Relaxed structures: TiAuB

In TiAuB, every Au atom was replaced by Ni, Cu or Ag. Each began in the structure of TiAuB, and the atoms and the lattice relaxed within its symmetry.

TiAuB (P-3m1), relaxed in PBEsol (Quantum ESPRESSO):
{"group": "P-3m1", "cell": {"a": 3.008, "c": 9.738}, "sites": [["Au", "2d", "1/3", "2/3", 0.3791], ["B", "2d", "1/3", "2/3", 0.9984], ["Ti", "2c", 0, 0, 0.1589]]}

TiAuB (P-3m1), relaxed in GAM (VASP):
{"group": "P-3m1", "cell": {"a": 3.016, "c": 10.027}, "sites": [["Au", "2d", "1/3", "2/3", 0.3753], ["B", "2d", "1/3", "2/3", 0.9995], ["Ti", "2c", 0, 0, 0.1492]]}

TiNiB (P-3m1), unstable to distortion according to a learned potential, relaxed in PBEsol (Quantum ESPRESSO):
{"group": "P-3m1", "cell": {"a": 2.905, "c": 8.882}, "sites": [["B", "2d", "1/3", "2/3", 0.9984], ["Ni", "2d", "1/3", "2/3", 0.3967], ["Ti", "2c", 0, 0, 0.1808]]}

TiNiB (P-3m1), unstable to distortion according to a learned potential, relaxed in GAM (VASP):
{"group": "P-3m1", "cell": {"a": 2.907, "c": 9.102}, "sites": [["B", "2d", "1/3", "2/3", 0.9995], ["Ni", "2d", "1/3", "2/3", 0.3919], ["Ti", "2c", 0, 0, 0.1696]]}

TiCuB (P-3m1), relaxed in PBEsol (Quantum ESPRESSO):
{"group": "P-3m1", "cell": {"a": 2.964, "c": 8.929}, "sites": [["B", "2d", "1/3", "2/3", 0.999], ["Cu", "2d", "1/3", "2/3", 0.401], ["Ti", "2c", 0, 0, 0.1752]]}

TiCuB (P-3m1), relaxed in GAM (VASP):
{"group": "P-3m1", "cell": {"a": 2.956, "c": 9.333}, "sites": [["B", "2d", "1/3", "2/3", 0.9998], ["Cu", "2d", "1/3", "2/3", 0.3929], ["Ti", "2c", 0, 0, 0.1623]]}

TiAgB (P-3m1), relaxed in PBEsol (Quantum ESPRESSO):
{"group": "P-3m1", "cell": {"a": 2.987, "c": 9.94}, "sites": [["Ag", "2d", "1/3", "2/3", 0.3835], ["B", "2d", "1/3", "2/3", 0.9991], ["Ti", "2c", 0, 0, 0.1555]]}

TiAgB (P-3m1), relaxed in GAM (VASP):
{"group": "P-3m1", "cell": {"a": 3.005, "c": 10.283}, "sites": [["Ag", "2d", "1/3", "2/3", 0.3791], ["B", "2d", "1/3", "2/3", 0.9998], ["Ti", "2c", 0, 0, 0.1459]]}

TiNiB (P-3m1), held on the lattice of TiAuB, relaxed in r2SCAN (VASP):
{"group": "P-3m1", "cell": {"a": 3.038, "c": 9.807}, "sites": [["B", "2d", "1/3", "2/3", 0.9981], ["Ni", "2d", "1/3", "2/3", 0.3763], ["Ti", "2c", 0, 0, 0.1704]]}

TiNiB (P-3m1), held on the lattice of TiAuB, relaxed in PBEsol (Quantum ESPRESSO):
{"group": "P-3m1", "cell": {"a": 3.007, "c": 9.739}, "sites": [["B", "2d", "1/3", "2/3", 0.9986], ["Ni", "2d", "1/3", "2/3", 0.3823], ["Ti", "2c", 0, 0, 0.1701]]}

TiNiB (P-3m1), held on the lattice of TiAuB, relaxed in GAM (VASP):
{"group": "P-3m1", "cell": {"a": 3.016, "c": 10.028}, "sites": [["B", "2d", "1/3", "2/3", 0.9996], ["Ni", "2d", "1/3", "2/3", 0.3783], ["Ti", "2c", 0, 0, 0.1564]]}
